Relaxed structures: MgHfIrAl

In MgHfIrAl, every Mg atom was replaced by Ca, Sr or Ba. Each began in the structure of MgHfIrAl, and the atoms and the lattice relaxed within its symmetry.

MgHfIrAl (F-43m), relaxed in LDA (GPAW):
{"group": "F-43m", "cell": {"a": 6.312}, "sites": [["Al", "4d", 0.25, 0.25, 0.75], ["Hf", "4c", 0.25, 0.25, 0.25], ["Ir", "4b", 0, 0, 0.5], ["Mg", "4a", 0, 0, 0]]}

MgHfIrAl (F-43m), relaxed in OFR2 (VASP):
{"group": "F-43m", "cell": {"a": 6.357}, "sites": [["Al", "4d", 0.25, 0.25, 0.75], ["Hf", "4c", 0.25, 0.25, 0.25], ["Ir", "4b", 0, 0, 0.5], ["Mg", "4a", 0, 0, 0]]}

MgHfIrAl (F-43m), relaxed in HSE03 (VASP):
{"group": "F-43m", "cell": {"a": 6.373}, "sites": [["Al", "4d", 0.25, 0.25, 0.75], ["Hf", "4c", 0.25, 0.25, 0.25], ["Ir", "4b", 0, 0, 0.5], ["Mg", "4a", 0, 0, 0]]}

CaHfIrAl (F-43m), relaxed in LDA (GPAW):
{"group": "F-43m", "cell": {"a": 6.491}, "sites": [["Al", "4d", 0.25, 0.25, 0.75], ["Ca", "4a", 0, 0, 0], ["Hf", "4c", 0.25, 0.25, 0.25], ["Ir", "4b", 0, 0, 0.5]]}

CaHfIrAl (F-43m), relaxed in OFR2 (VASP):
{"group": "F-43m", "cell": {"a": 6.552}, "sites": [["Al", "4d", 0.25, 0.25, 0.75], ["Ca", "4a", 0, 0, 0], ["Hf", "4c", 0.25, 0.25, 0.25], ["Ir", "4b", 0, 0, 0.5]]}

CaHfIrAl (F-43m), relaxed in SCAN (VASP):
{"group": "F-43m", "cell": {"a": 6.536}, "sites": [["Al", "4d", 0.25, 0.25, 0.75], ["Ca", "4a", 0, 0, 0], ["Hf", "4c", 0.25, 0.25, 0.25], ["Ir", "4b", 0, 0, 0.5]]}

CaHfIrAl (F-43m), relaxed in HSE03 (VASP):
{"group": "F-43m", "cell": {"a": 6.581}, "sites": [["Al", "4d", 0.25, 0.25, 0.75], ["Ca", "4a", 0, 0, 0], ["Hf", "4c", 0.25, 0.25, 0.25], ["Ir", "4b", 0, 0, 0.5]]}

SrHfIrAl (F-43m), unstable to distortion according to a learned potential, relaxed in LDA (GPAW):
{"group": "F-43m", "cell": {"a": 6.639}, "sites": [["Al", "4d", 0.25, 0.25, 0.75], ["Hf", "4c", 0.25, 0.25, 0.25], ["Ir", "4b", 0, 0, 0.5], ["Sr", "4a", 0, 0, 0]]}

SrHfIrAl (F-43m), unstable to distortion according to a learned potential, relaxed in OFR2 (VASP):
{"group": "F-43m", "cell": {"a": 6.704}, "sites": [["Al", "4d", 0.25, 0.25, 0.75], ["Hf", "4c", 0.25, 0.25, 0.25], ["Ir", "4b", 0, 0, 0.5], ["Sr", "4a", 0, 0, 0]]}

SrHfIrAl (F-43m), unstable to distortion according to a learned potential, relaxed in SCAN (VASP):
{"group": "F-43m", "cell": {"a": 6.687}, "sites": [["Al", "4d", 0.25, 0.25, 0.75], ["Hf", "4c", 0.25, 0.25, 0.25], ["Ir", "4b", 0, 0, 0.5], ["Sr", "4a", 0, 0, 0]]}

SrHfIrAl (F-43m), unstable to distortion according to a learned potential, relaxed in HSE03 (VASP):
{"group": "F-43m", "cell": {"a": 6.729}, "sites": [["Al", "4d", 0.25, 0.25, 0.75], ["Hf", "4c", 0.25, 0.25, 0.25], ["Ir", "4b", 0, 0, 0.5], ["Sr", "4a", 0, 0, 0]]}

BaHfIrAl (F-43m), unstable to distortion according to a learned potential, relaxed in PBEsol (Quantum ESPRESSO):
{"group": "F-43m", "cell": {"a": 6.848}, "sites": [["Al", "4d", 0.25, 0.25, 0.75], ["Ba", "4a", 0, 0, 0], ["Hf", "4c", 0.25, 0.25, 0.25], ["Ir", "4b", 0, 0, 0.5]]}

BaHfIrAl (F-43m), unstable to distortion according to a learned potential, relaxed in LDA (GPAW):
{"group": "F-43m", "cell": {"a": 6.796}, "sites": [["Al", "4d", 0.25, 0.25, 0.75], ["Ba", "4a", 0, 0, 0], ["Hf", "4c", 0.25, 0.25, 0.25], ["Ir", "4b", 0, 0, 0.5]]}

BaHfIrAl (F-43m), unstable to distortion according to a learned potential, relaxed in OFR2 (VASP):
{"group": "F-43m", "cell": {"a": 6.831}, "sites": [["Al", "4d", 0.25, 0.25, 0.75], ["Ba", "4a", 0, 0, 0], ["Hf", "4c", 0.25, 0.25, 0.25], ["Ir", "4b", 0, 0, 0.5]]}

BaHfIrAl (F-43m), unstable to distortion according to a learned potential, relaxed in HSE06 (VASP):
{"group": "F-43m", "cell": {"a": 6.859}, "sites": [["Al", "4d", 0.25, 0.25, 0.75], ["Ba", "4a", 0, 0, 0], ["Hf", "4c", 0.25, 0.25, 0.25], ["Ir", "4b", 0, 0, 0.5]]}

BaHfIrAl (F-43m), unstable to distortion according to a learned potential, relaxed in HSE03 (VASP):
{"group": "F-43m", "cell": {"a": 6.864}, "sites": [["Al", "4d", 0.25, 0.25, 0.75], ["Ba", "4a", 0, 0, 0], ["Hf", "4c", 0.25, 0.25, 0.25], ["Ir", "4b", 0, 0, 0.5]]}
